Relaxed structures: Hf5W4

In Hf5W4, a fraction x of the Hf atoms was replaced by V. Every composition used one cell of 9 atoms with 5 of these sites, and the atoms and the lattice relaxed.

Hf3V2W4 (Immm), relaxed in PBEsol (VASP):
{"group": "Immm", "cell": {"a": 3.185, "b": 9.531, "c": 9.907}, "sites": [["Hf", "2a", 0, 0, 0], ["Hf", "4g", 0, 0.337, 0], ["V", "4i", 0, 0, 0.3097], ["W", "8l", 0, 0.3329, 0.3217]]}

Hf2V3W4 (Immm), relaxed in PBEsol (VASP):
{"group": "Immm", "cell": {"a": 3.138, "b": 9.429, "c": 9.608}, "sites": [["Hf", "4g", 0, 0.3366, 0], ["V", "2a", 0, 0, 0], ["V", "4i", 0, 0, 0.3072], ["W", "8l", 0, 0.3383, 0.3306]]}

HfV4W4 (Imm2), relaxed in PBEsol (VASP):
{"group": "Imm2", "cell": {"a": 3.095, "b": 9.346, "c": 9.307}, "sites": [["Hf", "2a", 0, 0, 0.3385], ["V", "2a", 0, 0, 0.668], ["V", "2a", 0, 0, 0.9972], ["V", "4d", 0, 0.323, 0.0071], ["W", "4d", 0, 0.3263, 0.6586], ["W", "4d", 0, 0.3379, 0.3324]]}

V5W4 (I4/mmm), relaxed in PBEsol (VASP):
{"group": "I4/mmm", "cell": {"a": 9.131, "c": 3.053}, "sites": [["V", "2a", 0, 0, 0], ["V", "8i", 0, 0.3367, 0], ["W", "8h", 0.1661, 0.1661, 0.5]]}
